LaAg2Pb2 (I4/mmm)

This crystal was built from LaAg2Si2 (I4/mmm) by replacing Si by Pb.

How was it computed?
Structure relaxed by r2SCAN in the program VASP. Relaxed separately: PBEsol (VASP), the machine-learned potential PET-OMat-S and SCAN+rVV10 (VASP).

Computing times, on virtual CPUs of a shared AMD EPYC server
Method | k-points | One run
r2SCAN (VASP) | 9×9×9 | not given
r2SCAN (GPAW) | 9×9×9 | 7 min on 8 CPUs
PBEsol (VASP) | 9×9×9 | not given
LAK (VASP) | 9×9×9 | not given
SCAN+rVV10 (VASP) | 9×9×9 | not given
HSE06 (VASP) | 8×8×8 | not given
HSE03 (VASP) | 8×8×8 | not given
PET-OMat-S | n/a | under 1 s on 1 CPU
One run is the wall time to compute the 5-atom cell from scratch, at fixed geometry with those k-points, plus any analysis of its bands, orbitals and charges, which differs between methods. HSE06 (VASP) takes its exact exchange from every second k-point along each axis. HSE03 (VASP) takes its exact exchange from every second k-point along each axis.

A machine-learned potential finds that this structure, once disturbed, distorts and gains at least 34 meV per atom. SCAN+rVV10 is the meta-GGA SCAN with nonlocal correlation for dispersion forces. The density of states is a broadened average over interpolated bands, and can be 20% or more from the value at the Fermi level itself.

What does the calculation predict?
Formation energy (eV/atom): r2SCAN gives −0.305, PBEsol gives −0.227, PET-OMat-S gives −0.215, SCAN+rVV10 gives −0.359
Volume per atom (Å³): r2SCAN gives 26.55, PBEsol gives 25.57, PET-OMat-S gives 27.22, SCAN+rVV10 gives 25.70
Density of states at E_F (states/eV per atom): r2SCAN gives 0.26, PBEsol gives 0.28, SCAN+rVV10 gives 0.25

It has no band gap in r2SCAN. It has none in HSE06 or HSE03 either.

What is known of its stability?
At 0 K, PET-OMat-S finds it unstable, with imaginary vibration at the zone centre (down to 32i cm⁻¹).

Where are the atoms?
data_LaAg2Pb2
_symmetry_space_group_name_H-M 'I4/mmm'
_symmetry_Int_Tables_number 139
_cell_length_a 4.608
_cell_length_b 4.608
_cell_length_c 12.502
_cell_angle_alpha 90
_cell_angle_beta 90
_cell_angle_gamma 90
loop_
_atom_site_label
_atom_site_fract_x
_atom_site_fract_y
_atom_site_fract_z
Pb1 0 0 0.3829
Ag1 0 0.5 0.25
La1 0 0 0